Au2AgGa (R-3m)

Au2AgGa was modelled from Au2AgAl (R-3m) by replacing Al by Ga.

PBEsol: plane-wave DFT, gave the structure
HSE06: hybrid DFT, relaxed for itself

Computing times, on virtual CPUs of a shared AMD EPYC server
Method | k-points | One run
PBEsol | 15×15×15 | 73 s on 1 CPU
HSE06 | 12×12×12 | 53 s on 12 CPUs
One run is the wall time to compute the 4-atom cell from scratch, at fixed geometry with those k-points, plus any analysis of its bands, orbitals and charges, which differs between methods.

PBEsol: This metal's shear constants change too much with the k-mesh or smearing to give. The plasma energy is the unscreened one, from the bands' slopes on the Fermi surface, which was sampled on a fine grid of its own, and not on the k-mesh. It is not the plasmon's energy, which is shifted by transitions between bands. Among metals that have been measured, Drude fits to optical data mostly come within 10% of such values for simple and noble metals. They are up to about 40% lower for transition metals and their compounds, and lower still for strongly correlated ones. The mean over directions is a root mean square. Spin-orbit coupling can matter with Au: in tests on metals with 5d elements, it lowered the plasma energy by 5% typically and 17% at most. The product ρλ of resistivity and mean free path follows from the Fermi surface alone, which was sampled on a fine grid of its own, and not on the k-mesh. It assumes one mean free path λ for all electrons, and gives neither ρ nor λ by itself. The smaller it is, the less resistivity a thin film's or wire's surfaces add. As a guide to real films it is rough: among metals that have been measured, fits to resistivity against thickness match it for some, and are larger for most, at times tenfold. The mean over directions is a harmonic one. Spin-orbit coupling can matter with Au: in tests on W and Pt, it raised ρλ by 10 to 25%. HSE06 tends to make a metal's bands too wide and its moments too large, so a GGA is often nearer to measurement.

The crystal is trigonal (R-3m). Its primitive cell in fractional coordinates:
a, b, c = 2.953, 2.953, 9.022 Å; α, β, γ = 99.42°, 90°, 60°
Ga 0.5 0 0.5
Ag 0 0 0
Au 0.2463 0.5074 0.261
Au 0.7537 0.4926 0.739

At 0 K, the machine-learned potential MACE-MPA-0 finds no imaginary vibration in a supercell of 64 atoms.

Formation energy (eV/atom): PBEsol gives −0.075, HSE06 gives −0.074
Volume per atom (Å³): PBEsol gives 16.72, HSE06 gives 17.37
Drude plasma energy (mean over directions), in eV: PBEsol gives 7.78
Resistivity times mean free path, ρλ (mean over directions), in 10⁻¹⁶ Ω m²: PBEsol gives 9.39

It has no band gap in PBEsol. It has none in HSE06 either.